Relaxed structures: La2Rh3Ge

One point defect at a time was put into La2Rh3Ge: Ge vacancy; Rh vacancy. The perfect cell has 36 atoms. Its lattice was held, and the atoms relaxed.

A neutral Ge vacancy in La2Rh3Ge (P63/mmc), 36-atom cell, relaxed in r2SCAN:
{"group": "R-3", "cell": {"a": 9.838, "c": 24.505}, "sites": [["Ge", "3b", 0, 0, 0.5], ["Ge", "6c", 0, 0, 0.1703], ["Ge", "6c", 0, 0, 0.3339], ["La", "18f", 0.0001, 0.6742, 0.979], ["La", "18f", 0.0022, 0.6636, 0.8533], ["Rh", "18f", 0.0001, 0.8331, 0.0901], ["Rh", "18f", 0.0022, 0.1679, 0.2522], ["Rh", "18f", 0.0024, 0.8354, 0.4156]]}

A neutral Ge vacancy in La2Rh3Ge (P63/mmc), 36-atom cell, relaxed in PBEsol:
{"group": "R-3", "cell": {"a": 9.712, "c": 24.356}, "sites": [["Ge", "3b", 0, 0, 0.5], ["Ge", "6c", 0, 0, 0.1702], ["Ge", "6c", 0, 0, 0.334], ["La", "18f", 0.0001, 0.675, 0.9786], ["La", "18f", 0.0019, 0.6642, 0.8542], ["Rh", "18f", 0.0001, 0.833, 0.0893], ["Rh", "18f", 0.002, 0.1688, 0.2522], ["Rh", "18f", 0.0021, 0.8342, 0.4158]]}

A neutral Rh vacancy in La2Rh3Ge (P63/mmc), 36-atom cell, relaxed in r2SCAN:
{"group": "C2", "cell": {"a": 17.039, "b": 9.838, "c": 9.949, "beta": 124.81}, "sites": [["Ge", "4c", 0.083, 0.9175, 0.7476], ["Ge", "4c", 0.0852, 0.4073, 0.2563], ["Ge", "4c", 0.2486, 0.4156, 0.7483], ["La", "4c", 0.063, 0.249, 0.6881], ["La", "4c", 0.0638, 0.0837, 0.1893], ["La", "4c", 0.0976, 0.7466, 0.2916], ["La", "4c", 0.1055, 0.5832, 0.8103], ["La", "4c", 0.2245, 0.7485, 0.6744], ["La", "4c", 0.2304, 0.58, 0.1872], ["Rh", "2b", 0, 0.7444, 0.5], ["Rh", "4c", 0.0819, 0.3457, 0.0014], ["Rh", "4c", 0.0829, 0.9937, 0.4982], ["Rh", "4c", 0.0833, 0.4956, 0.4982], ["Rh", "4c", 0.0847, 0.8455, 0.9998], ["Rh", "4c", 0.1684, 0.0939, 0.0022], ["Rh", "4c", 0.1695, 0.2437, 0.5055], ["Rh", "4c", 0.2493, 0.8427, 0.9982], ["Rh", "4c", 0.2498, 0.9938, 0.4998]]}

A neutral Rh vacancy in La2Rh3Ge (P63/mmc), 36-atom cell, relaxed in PBEsol:
{"group": "C2", "cell": {"a": 16.821, "b": 9.712, "c": 9.867, "beta": 124.63}, "sites": [["Ge", "4c", 0.0832, 0.0842, 0.2482], ["Ge", "4c", 0.0849, 0.5749, 0.7552], ["Ge", "4c", 0.2487, 0.583, 0.2488], ["La", "4c", 0.0622, 0.4157, 0.1858], ["La", "4c", 0.0629, 0.2507, 0.6871], ["La", "4c", 0.0993, 0.9139, 0.7971], ["La", "4c", 0.1056, 0.7503, 0.3126], ["La", "4c", 0.2246, 0.9154, 0.1748], ["La", "4c", 0.2294, 0.7479, 0.6854], ["Rh", "2a", 0, 0.9113, 0], ["Rh", "4c", 0.0826, 0.5099, 0.5012], ["Rh", "4c", 0.0827, 0.6634, 0.998], ["Rh", "4c", 0.0833, 0.1619, 0.9984], ["Rh", "4c", 0.0837, 0.0096, 0.4999], ["Rh", "4c", 0.168, 0.2591, 0.5019], ["Rh", "4c", 0.1693, 0.4105, 0.0052], ["Rh", "4c", 0.2496, 0.1618, 0.0002], ["Rh", "4c", 0.25, 0.0071, 0.4985]]}
